Relaxed structures: CaIn2AsP

In CaIn2AsP, every As atom was replaced by Sb or Bi. Each began in the structure of CaIn2AsP, and the atoms and the lattice relaxed within its symmetry.

CaIn2BiP (P63mc), relaxed in PBE (GPAW):
{"group": "P6_3mc", "cell": {"a": 4.339, "c": 18.493}, "sites": [["Bi", "2b", "1/3", "2/3", 0.6027], ["Ca", "2a", 0, 0, 0.4843], ["In", "2b", "1/3", "2/3", 0.1815], ["In", "2b", "1/3", "2/3", 0.3343], ["P", "2b", "1/3", "2/3", 0.8971]]}

CaIn2SbP (P63mc), held on the lattice of CaIn2AsP, relaxed in PBE (GPAW):
{"group": "P6_3mc", "cell": {"a": 4.142, "c": 17.736}, "sites": [["Ca", "2a", 0, 0, 0.4889], ["In", "2b", "1/3", "2/3", 0.1795], ["In", "2b", "1/3", "2/3", 0.3333], ["P", "2b", "1/3", "2/3", 0.8971], ["Sb", "2b", "1/3", "2/3", 0.6012]]}
